Relaxed structures: GaAlN2

Biaxial strain was applied to GaAlN2 in the (11-20) plane. Positive strain is tensile. Indices refer to the conventional cell of the ordered crystal (R-3m). On the cubic axes of the simpler crystal in which Al and Ga aren't told apart, (11-20) is of the type {110}. The atoms and the rest of the lattice relaxed, so that the only stress is the imposed one.

GaAlN2 (R-3m), -1% biaxial strain in the (11-20) plane, relaxed in PBEsol (Quantum ESPRESSO):
{"group": "C2/m", "cell": {"a": 5.019, "b": 2.938, "c": 5.019, "beta": 109.47}, "sites": [["Al", "2d", 0, 0.5, 0.5], ["Ga", "2a", 0, 0, 0], ["N", "4i", 0.2468, 0, 0.7397]]}

GaAlN2 (R-3m), +1% biaxial strain in the (11-20) plane, relaxed in PBEsol (Quantum ESPRESSO):
{"group": "C2/m", "cell": {"a": 5.12, "b": 2.916, "c": 5.12, "beta": 109.47}, "sites": [["Al", "2d", 0, 0.5, 0.5], ["Ga", "2a", 0, 0, 0], ["N", "4i", 0.2463, 0, 0.7397]]}

GaAlN2 (R-3m), +2% biaxial strain in the (11-20) plane, relaxed in PBEsol (Quantum ESPRESSO):
{"group": "C2/m", "cell": {"a": 5.171, "b": 2.907, "c": 5.171, "beta": 109.47}, "sites": [["Al", "2d", 0, 0.5, 0.5], ["Ga", "2a", 0, 0, 0], ["N", "4i", 0.2459, 0, 0.7397]]}

GaAlN2 (R-3m), +2% biaxial strain in the (11-20) plane, other dimensions held, relaxed in PBEsol (Quantum ESPRESSO):
{"group": "C2/m", "cell": {"a": 5.171, "b": 2.927, "c": 5.171, "beta": 109.47}, "sites": [["Al", "2d", 0, 0.5, 0.5], ["Ga", "2a", 0, 0, 0], ["N", "4i", 0.2461, 0, 0.7397]]}
